Relaxed structures: LaV2Si2C

In LaV2Si2C, one Si atom in 8 was replaced by Al, Ge or Pb. All runs used one cell of 24 atoms, in which the atoms and the lattice relaxed.

LaV2Si2C (P4/mmm), relaxed in LDA (VASP):
{"group": "P4/mmm", "cell": {"a": 4.017, "c": 5.506}, "sites": [["C", "1b", 0, 0, 0.5], ["La", "1a", 0, 0, 0], ["Si", "2h", 0.5, 0.5, 0.2259], ["V", "2e", 0, 0.5, 0.5]]}

LaV2Si2C (P4/mmm), relaxed in r2SCAN+SOC (our DFT code):
{"group": "P4/mmm", "cell": {"a": 4.073, "c": 5.585}, "sites": [["C", "1b", 0, 0, 0.5], ["La", "1a", 0, 0, 0], ["Si", "2h", 0.5, 0.5, 0.2273], ["V", "2e", 0, 0.5, 0.5]]}

LaV2Si2C (P4/mmm), relaxed in HSE06 (our DFT code):
{"group": "P4/mmm", "cell": {"a": 4.049, "c": 5.56}, "sites": [["C", "1b", 0, 0, 0.5], ["La", "1a", 0, 0, 0], ["Si", "2h", 0.5, 0.5, 0.229], ["V", "2e", 0, 0.5, 0.5]]}

LaV2Si2C (P4/mmm), relaxed in HSEsol (our DFT code):
{"group": "P4/mmm", "cell": {"a": 4.021, "c": 5.526}, "sites": [["C", "1b", 0, 0, 0.5], ["La", "1a", 0, 0, 0], ["Si", "2h", 0.5, 0.5, 0.2293], ["V", "2e", 0, 0.5, 0.5]]}

Al substituting for Si in LaV2Si2C (P4/mmm), 1 in 8, relaxed in r2SCAN (our DFT code):
{"group": "I4mm", "cell": {"a": 8.145, "c": 11.284}, "sites": [["Al", "2a", 0, 0, 0.8619], ["C", "8c", 0.2491, 0.2491, 0.9989], ["La", "8c", 0.2487, 0.2487, 0.2499], ["Si", "2a", 0, 0, 0.1353], ["Si", "2a", 0, 0, 0.3626], ["Si", "2a", 0, 0, 0.6348], ["Si", "4b", 0, 0.5, 0.1374], ["Si", "4b", 0, 0.5, 0.3633], ["V", "8d", 0, 0.249, 0.4994], ["V", "8d", 0, 0.2548, 0.0028]]}

Al substituting for Si in LaV2Si2C (P4/mmm), 1 in 8, relaxed in PBEsol (our DFT code):
{"group": "I4mm", "cell": {"a": 8.076, "c": 11.181}, "sites": [["Al", "2a", 0, 0, 0.8615], ["C", "8c", 0.249, 0.249, 0.9986], ["La", "8c", 0.2485, 0.2485, 0.2497], ["Si", "2a", 0, 0, 0.136], ["Si", "2a", 0, 0, 0.3618], ["Si", "2a", 0, 0, 0.635], ["Si", "4b", 0, 0.5, 0.1385], ["Si", "4b", 0, 0.5, 0.3626], ["V", "8d", 0, 0.2491, 0.4994], ["V", "8d", 0, 0.2548, 0.0031]]}

Al substituting for Si in LaV2Si2C (P4/mmm), 1 in 8, relaxed in r2SCAN+SOC (our DFT code):
{"group": "I4mm", "cell": {"a": 8.145, "c": 11.283}, "sites": [["Al", "2a", 0, 0, 0.8619], ["C", "8c", 0.2491, 0.2491, 0.9989], ["La", "8c", 0.2487, 0.2487, 0.2499], ["Si", "2a", 0, 0, 0.1353], ["Si", "2a", 0, 0, 0.3626], ["Si", "2a", 0, 0, 0.6348], ["Si", "4b", 0, 0.5, 0.1374], ["Si", "4b", 0, 0.5, 0.3633], ["V", "8d", 0, 0.249, 0.4994], ["V", "8d", 0, 0.2548, 0.0028]]}

Al substituting for Si in LaV2Si2C (P4/mmm), 1 in 8, relaxed in HSE06 (our DFT code):
{"group": "I4mm", "cell": {"a": 8.09, "c": 11.237}, "sites": [["Al", "2a", 0, 0, 0.8624], ["C", "8c", 0.2491, 0.2491, 0.9989], ["La", "8c", 0.2488, 0.2488, 0.2499], ["Si", "2a", 0, 0, 0.1351], ["Si", "2a", 0, 0, 0.3632], ["Si", "2a", 0, 0, 0.634], ["Si", "4b", 0, 0.5, 0.1364], ["Si", "4b", 0, 0.5, 0.3643], ["V", "8d", 0, 0.2489, 0.4993], ["V", "8d", 0, 0.2549, 0.0028]]}

Al substituting for Si in LaV2Si2C (P4/mmm), 1 in 8, relaxed in HSEsol (our DFT code):
{"group": "I4mm", "cell": {"a": 8.039, "c": 11.165}, "sites": [["Al", "2a", 0, 0, 0.8623], ["C", "8c", 0.249, 0.249, 0.9988], ["La", "8c", 0.2487, 0.2487, 0.2499], ["Si", "2a", 0, 0, 0.1351], ["Si", "2a", 0, 0, 0.3637], ["Si", "2a", 0, 0, 0.6335], ["Si", "4b", 0, 0.5, 0.1361], ["Si", "4b", 0, 0.5, 0.3646], ["V", "8d", 0, 0.2492, 0.4994], ["V", "8d", 0, 0.2546, 0.0029]]}

Ge substituting for Si in LaV2Si2C (P4/mmm), 1 in 8, relaxed in r2SCAN (our DFT code):
{"group": "I4mm", "cell": {"a": 8.152, "c": 11.211}, "sites": [["C", "8c", 0.2498, 0.2498, 0.9999], ["Ge", "2a", 0, 0, 0.8599], ["La", "8c", 0.2496, 0.2496, 0.2501], ["Si", "2a", 0, 0, 0.1377], ["Si", "2a", 0, 0, 0.3641], ["Si", "2a", 0, 0, 0.6312], ["Si", "4b", 0, 0.5, 0.1369], ["Si", "4b", 0, 0.5, 0.364], ["V", "8d", 0, 0.2504, 0.4999], ["V", "8d", 0, 0.2511, 0.0015]]}

Ge substituting for Si in LaV2Si2C (P4/mmm), 1 in 8, relaxed in PBEsol (our DFT code):
{"group": "I4mm", "cell": {"a": 8.08, "c": 11.113}, "sites": [["C", "8c", 0.2498, 0.2498, 0.9998], ["Ge", "2a", 0, 0, 0.8596], ["La", "8c", 0.2496, 0.2496, 0.25], ["Si", "2a", 0, 0, 0.1385], ["Si", "2a", 0, 0, 0.3632], ["Si", "2a", 0, 0, 0.6325], ["Si", "4b", 0, 0.5, 0.1379], ["Si", "4b", 0, 0.5, 0.3629], ["V", "8d", 0, 0.2505, 0.4999], ["V", "8d", 0, 0.251, 0.0014]]}

Ge substituting for Si in LaV2Si2C (P4/mmm), 1 in 8, relaxed in r2SCAN+SOC (our DFT code):
{"group": "I4mm", "cell": {"a": 8.152, "c": 11.21}, "sites": [["C", "8c", 0.2497, 0.2497, 0.9999], ["Ge", "2a", 0, 0, 0.8598], ["La", "8c", 0.2496, 0.2496, 0.2501], ["Si", "2a", 0, 0, 0.1378], ["Si", "2a", 0, 0, 0.3641], ["Si", "2a", 0, 0, 0.6311], ["Si", "4b", 0, 0.5, 0.1369], ["Si", "4b", 0, 0.5, 0.3639], ["V", "8d", 0, 0.2506, 0.4999], ["V", "8d", 0, 0.2511, 0.0015]]}

Ge substituting for Si in LaV2Si2C (P4/mmm), 1 in 8, relaxed in HSE06 (our DFT code):
{"group": "I4mm", "cell": {"a": 8.105, "c": 11.154}, "sites": [["C", "8c", 0.2498, 0.2498, 0.0001], ["Ge", "2a", 0, 0, 0.8603], ["La", "8c", 0.2495, 0.2495, 0.25], ["Si", "2a", 0, 0, 0.1367], ["Si", "2a", 0, 0, 0.3646], ["Si", "2a", 0, 0, 0.6308], ["Si", "4b", 0, 0.5, 0.1358], ["Si", "4b", 0, 0.5, 0.365], ["V", "8d", 0, 0.2504, 0.4999], ["V", "8d", 0, 0.2511, 0.0015]]}

Ge substituting for Si in LaV2Si2C (P4/mmm), 1 in 8, relaxed in HSEsol (our DFT code):
{"group": "I4mm", "cell": {"a": 8.049, "c": 11.083}, "sites": [["C", "8c", 0.2498, 0.2498, 0.0001], ["Ge", "2a", 0, 0, 0.8607], ["La", "8c", 0.2496, 0.2496, 0.25], ["Si", "2a", 0, 0, 0.1364], ["Si", "2a", 0, 0, 0.3647], ["Si", "2a", 0, 0, 0.6311], ["Si", "4b", 0, 0.5, 0.1357], ["Si", "4b", 0, 0.5, 0.3652], ["V", "8d", 0, 0.2503, 0.4999], ["V", "8d", 0, 0.2512, 0.0014]]}

Pb substituting for Si in LaV2Si2C (P4/mmm), 1 in 8, relaxed in r2SCAN (our DFT code):
{"group": "I4mm", "cell": {"a": 8.197, "c": 11.371}, "sites": [["C", "8c", 0.2491, 0.2491, 0.0003], ["La", "8c", 0.2451, 0.2451, 0.2491], ["Pb", "2a", 0, 0, 0.8526], ["Si", "2a", 0, 0, 0.1373], ["Si", "2a", 0, 0, 0.3663], ["Si", "2a", 0, 0, 0.6167], ["Si", "4b", 0, 0.5, 0.139], ["Si", "4b", 0, 0.5, 0.3646], ["V", "8d", 0, 0.2513, 0.4991], ["V", "8d", 0, 0.2561, 0.0064]]}

Pb substituting for Si in LaV2Si2C (P4/mmm), 1 in 8, relaxed in PBEsol (our DFT code):
{"group": "I4mm", "cell": {"a": 8.124, "c": 11.271}, "sites": [["C", "8c", 0.2493, 0.2493, 0.9999], ["La", "8c", 0.2452, 0.2452, 0.2489], ["Pb", "2a", 0, 0, 0.853], ["Si", "2a", 0, 0, 0.1382], ["Si", "2a", 0, 0, 0.3647], ["Si", "2a", 0, 0, 0.6187], ["Si", "4b", 0, 0.5, 0.1402], ["Si", "4b", 0, 0.5, 0.3636], ["V", "8d", 0, 0.2512, 0.4991], ["V", "8d", 0, 0.2563, 0.0066]]}

Pb substituting for Si in LaV2Si2C (P4/mmm), 1 in 8, relaxed in LDA (VASP):
{"group": "I4mm", "cell": {"a": 8.081, "c": 11.21}, "sites": [["C", "8c", 0.2492, 0.2492, 0.9997], ["La", "8c", 0.2454, 0.2454, 0.2489], ["Pb", "2a", 0, 0, 0.8545], ["Si", "2a", 0, 0, 0.1382], ["Si", "2a", 0, 0, 0.3647], ["Si", "2a", 0, 0, 0.6181], ["Si", "4b", 0, 0.5, 0.1399], ["Si", "4b", 0, 0.5, 0.3638], ["V", "8d", 0, 0.2512, 0.499], ["V", "8d", 0, 0.2563, 0.0067]]}

Pb substituting for Si in LaV2Si2C (P4/mmm), 1 in 8, relaxed in r2SCAN+SOC (our DFT code):
{"group": "I4mm", "cell": {"a": 8.196, "c": 11.367}, "sites": [["C", "8c", 0.2491, 0.2491, 0.0002], ["La", "8c", 0.2453, 0.2453, 0.2492], ["Pb", "2a", 0, 0, 0.8525], ["Si", "2a", 0, 0, 0.1376], ["Si", "2a", 0, 0, 0.3663], ["Si", "2a", 0, 0, 0.6167], ["Si", "4b", 0, 0.5, 0.1391], ["Si", "4b", 0, 0.5, 0.3645], ["V", "8d", 0, 0.2513, 0.4992], ["V", "8d", 0, 0.2559, 0.0064]]}

Pb substituting for Si in LaV2Si2C (P4/mmm), 1 in 8, relaxed in HSE06 (our DFT code):
{"group": "I4mm", "cell": {"a": 8.154, "c": 11.307}, "sites": [["C", "8c", 0.2491, 0.2491, 0.0007], ["La", "8c", 0.2451, 0.2451, 0.2492], ["Pb", "2a", 0, 0, 0.8521], ["Si", "2a", 0, 0, 0.1362], ["Si", "2a", 0, 0, 0.3668], ["Si", "2a", 0, 0, 0.6161], ["Si", "4b", 0, 0.5, 0.1377], ["Si", "4b", 0, 0.5, 0.3658], ["V", "8d", 0, 0.2512, 0.4993], ["V", "8d", 0, 0.2549, 0.0063]]}

Pb substituting for Si in LaV2Si2C (P4/mmm), 1 in 8, relaxed in HSEsol (our DFT code):
{"group": "I4mm", "cell": {"a": 8.096, "c": 11.23}, "sites": [["C", "8c", 0.2491, 0.2491, 0.0006], ["La", "8c", 0.2452, 0.2452, 0.2492], ["Pb", "2a", 0, 0, 0.8524], ["Si", "2a", 0, 0, 0.1359], ["Si", "2a", 0, 0, 0.367], ["Si", "2a", 0, 0, 0.6165], ["Si", "4b", 0, 0.5, 0.1375], ["Si", "4b", 0, 0.5, 0.366], ["V", "8d", 0, 0.2512, 0.4994], ["V", "8d", 0, 0.2548, 0.0061]]}
